Relaxed structures: Ba2CaWO6

A uniaxial stress strained Ba2CaWO6 along [001]. Positive strain is tensile. The atoms and the rest of the lattice relaxed, so that the only stress is the imposed one.

Ba2CaWO6 (C2/m), relaxed in r2SCAN (our DFT code):
{"group": "C2/m", "cell": {"a": 10.283, "b": 5.933, "c": 5.962, "beta": 125.35}, "sites": [["Ba", "4i", 0.2498, 0, 0.7488], ["Ca", "2a", 0, 0, 0], ["O", "4i", 0.228, 0.5, 0.7659], ["O", "8j", 0.0195, 0.2708, 0.2922], ["W", "2d", 0, 0.5, 0.5]]}

Ba2CaWO6 (C2/m), relaxed in LDA (VASP):
{"group": "C2/m", "cell": {"a": 10.119, "b": 5.834, "c": 5.893, "beta": 125.4}, "sites": [["Ba", "4i", 0.2497, 0, 0.7474], ["Ca", "2a", 0, 0, 0], ["O", "4i", 0.2299, 0.5, 0.7816], ["O", "8j", 0.0272, 0.2678, 0.2986], ["W", "2d", 0, 0.5, 0.5]]}

Ba2CaWO6 (C2/m), relaxed in rev-vdW-DF2 (CP2K):
{"group": "C2/m", "cell": {"a": 10.334, "b": 5.967, "c": 5.972, "beta": 125.29}, "sites": [["Ba", "4i", 0.25, 0, 0.7499], ["Ca", "2a", 0, 0, 0], ["O", "4i", 0.2285, 0.5, 0.7434], ["O", "8j", 0.0075, 0.2715, 0.2793], ["W", "2d", 0, 0.5, 0.5]]}

Ba2CaWO6 (C2/m), -2% uniaxial strain along [001], relaxed in r2SCAN (our DFT code):
{"group": "C2/m", "cell": {"a": 10.244, "b": 5.981, "c": 5.843, "beta": 124.7}, "sites": [["Ba", "4i", 0.2493, 0.5, 0.2515], ["Ca", "2a", 0, 0, 0], ["O", "4i", 0.2279, 0.5, 0.7594], ["O", "8j", 0.0165, 0.2725, 0.2858], ["W", "2d", 0, 0.5, 0.5]]}

Ba2CaWO6 (C2/m), -2% uniaxial strain along [001], relaxed in PBEsol (our DFT code):
{"group": "C2/m", "cell": {"a": 10.17, "b": 5.938, "c": 5.82, "beta": 124.7}, "sites": [["Ba", "4i", 0.2496, 0.5, 0.2536], ["Ca", "2a", 0, 0, 0], ["O", "4i", 0.2283, 0.5, 0.774], ["O", "8j", 0.0245, 0.2711, 0.2938], ["W", "2d", 0, 0.5, 0.5]]}

Ba2CaWO6 (C2/m), -2% uniaxial strain along [001], relaxed in LDA (VASP):
{"group": "C2/m", "cell": {"a": 10.082, "b": 5.885, "c": 5.776, "beta": 124.74}, "sites": [["Ba", "4i", 0.2499, 0.5, 0.2539], ["Ca", "2a", 0, 0, 0], ["O", "4i", 0.2298, 0.5, 0.7768], ["O", "8j", 0.0253, 0.2695, 0.2933], ["W", "2d", 0, 0.5, 0.5]]}

Ba2CaWO6 (C2/m), -2% uniaxial strain along [001], relaxed in rev-vdW-DF2 (CP2K):
{"group": "C2/m", "cell": {"a": 10.291, "b": 6.007, "c": 5.852, "beta": 124.62}, "sites": [["Ba", "4i", 0.2494, 0.5, 0.2501], ["Ca", "2a", 0, 0, 0], ["O", "4i", 0.2281, 0.5, 0.7387], ["O", "8j", 0.0058, 0.2727, 0.2748], ["W", "2d", 0, 0.5, 0.5]]}

Ba2CaWO6 (C2/m), -1% uniaxial strain along [001], relaxed in r2SCAN (our DFT code):
{"group": "C2/m", "cell": {"a": 10.263, "b": 5.956, "c": 5.903, "beta": 125.02}, "sites": [["Ba", "4i", 0.2498, 0.5, 0.2515], ["Ca", "2a", 0, 0, 0], ["O", "4i", 0.2279, 0.5, 0.7632], ["O", "8j", 0.0183, 0.2716, 0.2894], ["W", "2d", 0, 0.5, 0.5]]}

Ba2CaWO6 (C2/m), -1% uniaxial strain along [001], relaxed in PBEsol (our DFT code):
{"group": "C2/m", "cell": {"a": 10.188, "b": 5.913, "c": 5.879, "beta": 125.03}, "sites": [["Ba", "4i", 0.25, 0.5, 0.2533], ["Ca", "2a", 0, 0, 0], ["O", "4i", 0.2283, 0.5, 0.7765], ["O", "8j", 0.0256, 0.2702, 0.2966], ["W", "2d", 0, 0.5, 0.5]]}

Ba2CaWO6 (C2/m), -1% uniaxial strain along [001], relaxed in LDA (VASP):
{"group": "C2/m", "cell": {"a": 10.1, "b": 5.859, "c": 5.835, "beta": 125.07}, "sites": [["Ba", "4i", 0.2499, 0, 0.7467], ["Ca", "2a", 0, 0, 0], ["O", "4i", 0.2298, 0.5, 0.7794], ["O", "8j", 0.0264, 0.2686, 0.2961], ["W", "2d", 0, 0.5, 0.5]]}

Ba2CaWO6 (C2/m), -1% uniaxial strain along [001], relaxed in rev-vdW-DF2 (CP2K):
{"group": "C2/m", "cell": {"a": 10.311, "b": 5.987, "c": 5.912, "beta": 124.95}, "sites": [["Ba", "4i", 0.2497, 0.5, 0.2501], ["Ca", "2a", 0, 0, 0], ["O", "4i", 0.2284, 0.5, 0.7414], ["O", "8j", 0.0069, 0.2721, 0.2773], ["W", "2d", 0, 0.5, 0.5]]}

Ba2CaWO6 (C2/m), +1% uniaxial strain along [001], relaxed in r2SCAN (our DFT code):
{"group": "C2/m", "cell": {"a": 10.302, "b": 5.912, "c": 6.022, "beta": 125.67}, "sites": [["Ba", "4i", 0.2493, 0, 0.749], ["Ca", "2a", 0, 0, 0], ["O", "4i", 0.2281, 0.5, 0.7682], ["O", "8j", 0.0205, 0.2701, 0.2949], ["W", "2d", 0, 0.5, 0.5]]}

Ba2CaWO6 (C2/m), +1% uniaxial strain along [001], relaxed in PBEsol (our DFT code):
{"group": "C2/m", "cell": {"a": 10.225, "b": 5.866, "c": 5.998, "beta": 125.68}, "sites": [["Ba", "4i", 0.2491, 0, 0.7475], ["Ca", "2a", 0, 0, 0], ["O", "4i", 0.2285, 0.5, 0.7808], ["O", "8j", 0.0274, 0.2686, 0.3017], ["W", "2d", 0, 0.5, 0.5]]}

Ba2CaWO6 (C2/m), +1% uniaxial strain along [001], relaxed in LDA (VASP):
{"group": "C2/m", "cell": {"a": 10.138, "b": 5.811, "c": 5.953, "beta": 125.72}, "sites": [["Ba", "4i", 0.2495, 0, 0.7481], ["Ca", "2a", 0, 0, 0], ["O", "4i", 0.23, 0.5, 0.7837], ["O", "8j", 0.0281, 0.267, 0.3011], ["W", "2d", 0, 0.5, 0.5]]}

Ba2CaWO6 (C2/m), +1% uniaxial strain along [001], relaxed in rev-vdW-DF2 (CP2K):
{"group": "C2/m", "cell": {"a": 10.355, "b": 5.947, "c": 6.032, "beta": 125.6}, "sites": [["Ba", "4i", 0.2496, 0, 0.749], ["Ca", "2a", 0, 0, 0], ["O", "4i", 0.2286, 0.5, 0.7108], ["O", "8j", 0.0087, 0.2709, 0.7355], ["W", "2d", 0, 0.5, 0.5]]}

Ba2CaWO6 (C2/m), +2% uniaxial strain along [001], relaxed in r2SCAN (our DFT code):
{"group": "C2/m", "cell": {"a": 10.324, "b": 5.892, "c": 6.081, "beta": 126.01}, "sites": [["Ba", "4i", 0.2488, 0, 0.7493], ["Ca", "2a", 0, 0, 0], ["O", "4i", 0.2282, 0.5, 0.7702], ["O", "8j", 0.0213, 0.2693, 0.2974], ["W", "2d", 0, 0.5, 0.5]]}

Ba2CaWO6 (C2/m), +2% uniaxial strain along [001], relaxed in PBEsol (our DFT code):
{"group": "C2/m", "cell": {"a": 10.246, "b": 5.845, "c": 6.057, "beta": 126.0}, "sites": [["Ba", "4i", 0.2486, 0, 0.7479], ["Ca", "2a", 0, 0, 0], ["O", "4i", 0.2286, 0.5, 0.7823], ["O", "8j", 0.0279, 0.2678, 0.3039], ["W", "2d", 0, 0.5, 0.5]]}

Ba2CaWO6 (C2/m), +2% uniaxial strain along [001], relaxed in LDA (VASP):
{"group": "C2/m", "cell": {"a": 10.158, "b": 5.789, "c": 6.012, "beta": 126.05}, "sites": [["Ba", "4i", 0.2493, 0, 0.7488], ["Ca", "2a", 0, 0, 0], ["O", "4i", 0.2301, 0.5, 0.7852], ["O", "8j", 0.0287, 0.2663, 0.3033], ["W", "2d", 0, 0.5, 0.5]]}

Ba2CaWO6 (C2/m), +2% uniaxial strain along [001], relaxed in rev-vdW-DF2 (CP2K):
{"group": "C2/m", "cell": {"a": 10.379, "b": 5.924, "c": 6.091, "beta": 125.94}, "sites": [["Ba", "4i", 0.249, 0, 0.748], ["Ca", "2a", 0, 0, 0], ["O", "4i", 0.2285, 0.5, 0.7016], ["O", "8j", 0.0132, 0.2698, 0.7379], ["W", "2d", 0, 0.5, 0.5]]}

Ba2CaWO6 (C2/m), +2% uniaxial strain along [001], other dimensions held, relaxed in r2SCAN (our DFT code):
{"group": "C2/m", "cell": {"a": 10.352, "b": 5.934, "c": 6.081, "beta": 125.89}, "sites": [["Ba", "4i", 0.2487, 0, 0.7488], ["Ca", "2a", 0, 0, 0], ["O", "4i", 0.2277, 0.5, 0.7689], ["O", "8j", 0.021, 0.2703, 0.2969], ["W", "2d", 0, 0.5, 0.5]]}

Ba2CaWO6 (C2/m), +2% uniaxial strain along [001], other dimensions held, relaxed in PBEsol (our DFT code):
{"group": "C2/m", "cell": {"a": 10.275, "b": 5.889, "c": 6.057, "beta": 125.89}, "sites": [["Ba", "4i", 0.2486, 0, 0.7474], ["Ca", "2a", 0, 0, 0], ["O", "4i", 0.2281, 0.5, 0.781], ["O", "8j", 0.0276, 0.2689, 0.3034], ["W", "2d", 0, 0.5, 0.5]]}

Ba2CaWO6 (C2/m), +2% uniaxial strain along [001], other dimensions held, relaxed in LDA (VASP):
{"group": "C2/m", "cell": {"a": 10.187, "b": 5.834, "c": 6.012, "beta": 125.93}, "sites": [["Ba", "4i", 0.249, 0, 0.748], ["Ca", "2a", 0, 0, 0], ["O", "4i", 0.2296, 0.5, 0.7839], ["O", "8j", 0.0283, 0.2673, 0.3027], ["W", "2d", 0, 0.5, 0.5]]}

Ba2CaWO6 (C2/m), +2% uniaxial strain along [001], other dimensions held, relaxed in rev-vdW-DF2 (CP2K):
{"group": "C2/m", "cell": {"a": 10.403, "b": 5.967, "c": 6.091, "beta": 125.83}, "sites": [["Ba", "4i", 0.2492, 0, 0.7501], ["Ca", "2a", 0, 0, 0], ["O", "4i", 0.2283, 0.5, 0.7491], ["O", "8j", 0.0099, 0.2711, 0.2846], ["W", "2d", 0, 0.5, 0.5]]}
